Relaxed structures: HfPd2In

Films of HfPd2In with (110) faces were cut to different thicknesses. Each has the bulk's composition, and bare surfaces. The in-plane lattice was held at the bulk's, and all atoms relaxed.

The (110) surface of HfPd2In (P4/mmm), 4.7 Å film, relaxed in r2SCAN:
8
Lattice="6.3867 0 0 0 4.7619 0 0 0 15.3679" pbc="T T F"
In 0 2.381 6.339
Hf 3.193 2.381 6.517
Pd 1.692 0 6.706
Pd 4.694 0 6.706
Pd 1.692 2.381 8.662
Pd 4.694 2.381 8.662
Hf 3.193 0 8.851
In 0 0 9.029

The (110) surface of HfPd2In (P4/mmm), 4.7 Å film, relaxed in PBEsol:
8
Lattice="6.3264 0 0 0 4.7355 0 0 0 15.3679" pbc="T T F"
In 0 2.368 6.318
Hf 3.163 2.368 6.516
Pd 1.657 0 6.721
Pd 4.67 0 6.721
Pd 1.657 2.368 8.647
Pd 4.67 2.368 8.647
Hf 3.163 0 8.852
In 0 0 9.05

The (110) surface of HfPd2In (P4/mmm), 7.1 Å film, relaxed in r2SCAN:
12
Lattice="6.3867 0 0 0 4.7619 0 0 0 17.7357" pbc="T T F"
In 0 2.381 6.371
Hf 3.193 2.381 6.525
Pd 1.691 0 6.65
Pd 4.696 0 6.65
In 0 0 8.868
Hf 3.193 0 8.868
Pd 1.765 2.381 8.868
Pd 4.622 2.381 8.868
Pd 1.691 0 11.086
Pd 4.696 0 11.086
Hf 3.193 2.381 11.211
In 0 2.381 11.365

The (110) surface of HfPd2In (P4/mmm), 7.1 Å film, relaxed in PBEsol:
12
Lattice="6.3264 0 0 0 4.7355 0 0 0 17.7357" pbc="T T F"
In 0 2.368 6.382
Hf 3.163 2.368 6.532
Pd 1.666 0 6.659
Pd 4.66 0 6.659
In 0 0 8.868
Hf 3.163 0 8.868
Pd 1.741 2.368 8.868
Pd 4.586 2.368 8.868
Pd 1.666 0 11.077
Pd 4.66 0 11.077
Hf 3.163 2.368 11.204
In 0 2.368 11.354

The (110) surface of HfPd2In (P4/mmm), 9.5 Å film, relaxed in r2SCAN:
16
Lattice="6.3867 0 0 0 4.7619 0 0 0 20.1036" pbc="T T F"
In 0 2.381 6.335
Hf 3.193 2.381 6.485
Pd 1.675 0 6.669
Pd 4.712 0 6.669
Pd 1.753 2.381 8.79
Pd 4.634 2.381 8.79
In 0 0 8.92
Hf 3.193 0 8.86
In 0 2.381 11.183
Hf 3.193 2.381 11.244
Pd 1.753 0 11.314
Pd 4.634 0 11.314
Pd 1.675 2.381 13.435
Pd 4.712 2.381 13.435
Hf 3.193 0 13.618
In 0 0 13.769

The (110) surface of HfPd2In (P4/mmm), 9.5 Å film, relaxed in PBEsol:
16
Lattice="6.3264 0 0 0 4.7355 0 0 0 20.1036" pbc="T T F"
In 0 2.368 6.353
Hf 3.163 2.368 6.491
Pd 1.648 0 6.69
Pd 4.678 0 6.69
Pd 1.731 2.368 8.778
Pd 4.595 2.368 8.778
In 0 0 8.942
Hf 3.163 0 8.872
In 0 2.368 11.162
Hf 3.163 2.368 11.231
Pd 1.731 0 11.325
Pd 4.595 0 11.325
Pd 1.648 2.368 13.413
Pd 4.678 2.368 13.413
Hf 3.163 0 13.613
In 0 0 13.75
